Orthorhombic Nb3Ru5Cu4 from first principles

Nb3Ru5Cu4 was modelled from Nb3Ru5Co4 (Pmmm; itself made from NbRu3 by substitution) by replacing Co by Cu.

Method
We optimised the atoms and lattice with plane-wave r2SCAN, keeping the symmetry. For comparison we relaxed it with the hybrid HSE06, PBEsol and the machine-learned potential MACE-MPA-0.

Computing times, on virtual CPUs of a shared AMD EPYC server
Method | k-points | One run
r2SCAN | 9×9×3 | 84 s on 1 CPU
PBEsol | 9×9×3 | 57 s on 1 CPU
r2SCAN+rVV10 | 9×9×3 | 66 s on 1 CPU
HSE06 | 9×9×3 | 56 s on 8 CPUs
MACE-MPA-0 | n/a | under 1 s on 1 CPU
One run is the wall time to compute the 12-atom cell from scratch, at fixed geometry with those k-points, plus any analysis of its bands, orbitals and charges, which differs between methods.

HSE06 tends to make a metal's bands too wide and its moments too large, so a GGA is often nearer to measurement. The density of states is a broadened average over interpolated bands, and can be 20% or more from the value at the Fermi level itself.

Structure
The crystal is orthorhombic (Pmmm). Its primitive cell in fractional coordinates:
a, b, c = 3.984, 3.879, 10.761 Å; α, β, γ = 90°, 90°, 90°
Cu 0.5 0.5 0
Cu 0.5 0.5 0.3354
Cu 0.5 0 0.5
Cu 0.5 0.5 0.6646
Nb 0 0 0
Nb 0 0 0.3308
Nb 0 0 0.6692
Ru 0 0.5 0.1699
Ru 0.5 0 0.1684
Ru 0 0.5 0.5
Ru 0 0.5 0.8301
Ru 0.5 0 0.8316

Properties
Property | Method and value
Formation energy (eV/atom) | r2SCAN gives −0.113, HSE06 gives −0.124, PBEsol gives −0.088, MACE-MPA-0 gives −0.066
Volume per atom (Å³) | r2SCAN gives 13.86, HSE06 gives 13.76, PBEsol gives 13.64, MACE-MPA-0 gives 14.16
Bulk modulus (GPa) | r2SCAN gives 235, PBEsol gives 243, MACE-MPA-0 gives 236
Density of states within 0.4 eV of E_F (states/eV per atom) | r2SCAN gives 0.64, HSE06 gives 0.49, PBEsol gives 0.66
Shear modulus (GPa) | r2SCAN gives 98, PBEsol gives 102, MACE-MPA-0 gives 74
Debye temperature from elasticity (K) | r2SCAN gives 426, PBEsol gives 433, MACE-MPA-0 gives 374

It has no band gap in r2SCAN, and the states at the Fermi level are mainly Ru d. It has none in HSE06 either.

Stability
At 0 K, PBEsol finds no imaginary vibration at the zone centre.